Computed properties of Mn3SO6 (R3)

This crystal was derived from Mn3TeO6 (R3; itself made from Ni3TeO6 by substitution) by replacing Te by S.

How was it computed?
We optimised the atoms and lattice with plane-wave PBEsol in VASP, keeping the symmetry. We then ran LAK (VASP) on the result. For comparison we relaxed it with the machine-learned potential PET-OMat-S.

Computing times, on virtual CPUs of a shared server
Method | k-points | One run
PBEsol (VASP) | 7×7×7 | 6.1 min on 2 CPUs
LAK (VASP) | 7×7×7 | 12 min on 4 CPUs
PET-OMat-S | n/a | under 1 s on 1 CPU
One run is the wall time to compute the 10-atom cell from scratch, at fixed geometry with those k-points, plus any analysis of its bands, orbitals and charges, which differs between methods.

The formation energy's elemental references include antiferromagnetic fcc Mn and the S8 molecule. Bulk Mn3SO6 was computed with one antiparallel order, which can lower its symmetry. At its relaxed geometry under PBEsol, the parallel order ends about 150 meV per magnetic atom higher, and no other order was tried.

Where are the atoms?
{"space_group": "R3 (No. 146, hexagonal axes)", "abc_angstrom": [5.101, 5.101, 13.146], "angles": [90, 90, 120], "sites": [["O", "9b", 0.3745, 0.2972, 0.1099], ["O", "9b", 0.0731, 0.3884, 0.2927], ["Mn", "3a", 0, 0, 0.999], ["Mn", "3a", 0, 0, 0.2267], ["Mn", "3a", 0, 0, 0.4884], ["S", "3a", 0, 0, 0.7096]]}

What is known of its stability?
At 0 K, PET-OMat-S finds no imaginary vibration in a supercell of 80 atoms.

What does the calculation predict?
Property | Method and value
Band gap (eV) | PBEsol gives 0.55, LAK gives 1.41
Formation energy (eV/atom) | PBEsol gives −1.168
Spin moment per atom (μB) | PBEsol gives 0.50, LAK gives 0.50
Volume per atom (Å³) | PBEsol gives 9.87, PET-OMat-S gives 10.50
Bulk modulus (GPa) | PET-OMat-S gives 131
Harmonic-mean electron mass (m_e) | PBEsol gives 0.382

In PBEsol the valence edge is mainly Mn d and O p.